Crystal record: CaMgGe3 (Pmn21)

CaMgGe3 was modelled from Mg2C3 (Pnnm) by replacing 50% of the Mg by Ca in an ordered pattern, then replacing C by Ge.

How was it computed?
The geometry is from r2SCAN (our DFT code, 500 eV cutoff) under symmetry constraints. Values from the machine-learned potential PET-MAD-S 1.6 follow a separate relaxation.

Computing times, on virtual CPUs of a shared Intel Xeon server
Method | k-points | One run
r2SCAN (our DFT code) | 5×4×7 | 3.3 min on 1 CPU
r2SCAN (VASP) | 5×4×7 | not given
HSE06 (our DFT code) | 5×4×7 | 2.7 min on 6 CPUs
PET-MAD-S 1.6 | n/a | under 1 s on 1 CPU
One run is the wall time to compute the 10-atom cell from scratch, at fixed geometry with those k-points, plus any analysis of its bands, orbitals and charges, which differs between methods.

An atom moved by 1.2 Å as the cell relaxed, so its bonds may not be those that it was built with. The cell's proportions changed by 35% as it relaxed. The density of states is a broadened average over interpolated bands, and can be 20% or more from the value at the Fermi level itself.

Where are the atoms?
data_CaMgGe3
_symmetry_space_group_name_H-M 'Pmn21'
_symmetry_Int_Tables_number 31
_cell_length_a 4.305
_cell_length_b 8.289
_cell_length_c 6.872
_cell_angle_alpha 90
_cell_angle_beta 90
_cell_angle_gamma 90
loop_
_atom_site_label
_atom_site_fract_x
_atom_site_fract_y
_atom_site_fract_z
Ge1 0 0.8953 0.8698
Ge2 0 0.0888 0.1542
Ge3 0 0.6086 0.9746
Ca1 0 0.2624 0.7423
Mg1 0 0.4049 0.259

What is known of its stability?
At 0 K, PBEsol in our DFT code finds a vibration that is very soft or unstable.

What does the calculation predict?
Formation energy (eV/atom): r2SCAN gives −0.243, PET-MAD-S 1.6 gives −0.253
Volume per atom (Å³): r2SCAN gives 24.52, PET-MAD-S 1.6 gives 24.61
Density of states at E_F (states/eV per atom): r2SCAN gives 0.13

It has no band gap in r2SCAN, and the states at the Fermi level are mainly Ge p. It has none in HSE06 either. TM in the program VASP has no result, as its relaxation didn't settle in 14 steps.